Crystal record: Sn4CdHgSe2Te4 (C2)

Sn4CdHgSe2Te4 was modelled from Pb2HgSeTe2 (Imm2; itself made from PbTe by substitution) by replacing Pb by Sn, then replacing 50% of the Hg by Cd in an ordered pattern.

PBEsol: plane-wave DFT (our DFT code), gave the structure
HSE06: hybrid DFT (VASP), at the PBEsol geometry
PET-OMat-S: machine-learned potential, relaxed for itself

Computing times, on virtual CPUs of a shared AMD EPYC server
Method | k-points | One run
PBEsol (our DFT code) | 5×5×5 | 2.8 min on 1 CPU
OFR2 (VASP) | 5×5×5 | not given
HSE03 (our DFT code) | 5×5×5 | 1.7 min on 12 CPUs
HSE06 (VASP) | 6×6×6 | not given
PET-OMat-S | n/a | under 1 s on 1 CPU
One run is the wall time to compute the 12-atom cell from scratch, at fixed geometry with those k-points, plus any analysis of its bands, orbitals and charges, which differs between methods. HSE06 (VASP) takes its exact exchange from every second k-point along each axis.

HSE06 tends to make a metal's bands too wide and its moments too large, so a GGA is often nearer to measurement. The density of states is a broadened average over interpolated bands, and can be 20% or more from the value at the Fermi level itself.

The crystal is monoclinic (C2). Its primitive cell in extended XYZ format, in Å:
12
Lattice="4.3477 6.0344 0 4.3178 -6.0129 0 -2.1739 -3.0172 -6.4535" pbc="T T T"
Se 2.229 -3.007 -2.126
Se 6.422 -2.995 -2.126
Te 2.166 -8.986 -6.388
Te 2.137 -3.05 -6.388
Te 4.275 -6.008 -4.377
Te 4.375 0.006 -4.377
Cd 4.325 -3.001 -0.187
Hg 4.34 3.023 -0.131
Sn 6.499 0.016 -2.159
Sn 2.166 0.005 -2.145
Sn 4.325 -3.001 -4.133
Sn -0.007 -3.012 -4.184

Method | Formation energy (eV/atom) | Volume per atom (Å³) | Density of states within 0.4 eV of E_F (states/eV per atom)
PBEsol | −0.278 | 28.07 | 0.34
HSE06 | n/a | n/a | 0.25
PET-OMat-S | −0.282 | 29.97 | n/a

It has no band gap in PBEsol. It has none in HSE06 either. r2SCAN in our DFT code has no result, as its relaxation didn't settle in 14 steps. The hybrid HSE06 in our DFT code has no result, as it relaxes the crystal to another structure.

At 0 K, PET-OMat-S finds it unstable, with imaginary vibration at the zone centre (down to 52i cm⁻¹).